Relaxed structures: CeTiGe

Films of CeTiGe were cut with (001) or (100) faces. Each has the bulk's composition, and bare surfaces. The in-plane lattice was held at the bulk's, and all atoms relaxed.

CeTiGe (I4/mmm), spin-polarized, relaxed in PBEsol:
{"group": "I4/mmm", "cell": {"a": 3.983, "c": 15.748}, "sites": [["Ce", "4e", 0, 0, 0.1792], ["Ge", "4e", 0, 0, 0.3838], ["Ti", "4c", 0, 0.5, 0]]}

The (001) surface of CeTiGe (I4/mmm), 7.9 Å film, spin-polarized, relaxed in PBEsol:
6
Lattice="3.9835 0 0 0 3.9835 0 0 0 18.6432" pbc="T T F"
Ce 1.992 1.992 6.599
Ge 0 0 7.493
Ti 1.992 0 9.322
Ti 0 1.992 9.322
Ge 0 0 11.15
Ce 1.992 1.992 12.044

The (100) surface of CeTiGe (I4/mmm), 8.0 Å film, spin-polarized, relaxed in PBEsol:
24
Lattice="15.7478 0 0 0 3.9835 0 0 0 18.9758" pbc="T T F"
Ce 4.974 1.992 6.234
Ce 10.773 1.992 6.234
Ti 7.874 0 6.34
Ti 0 0 6.98
Ge 1.846 1.992 6.991
Ge 13.902 1.992 6.991
Ge 5.992 0 8.124
Ge 9.756 0 8.124
Ti 7.874 1.992 8.169
Ce 3.02 0 8.832
Ce 12.728 0 8.832
Ti 0 1.992 8.916
Ti 7.874 0 10.06
Ce 4.854 1.992 10.144
Ce 10.893 1.992 10.144
Ti 0 0 10.807
Ge 1.882 1.992 10.852
Ge 13.865 1.992 10.852
Ge 6.028 0 11.985
Ge 9.72 0 11.985
Ti 7.874 1.992 11.996
Ti 0 1.992 12.636
Ce 2.9 0 12.741
Ce 12.848 0 12.741
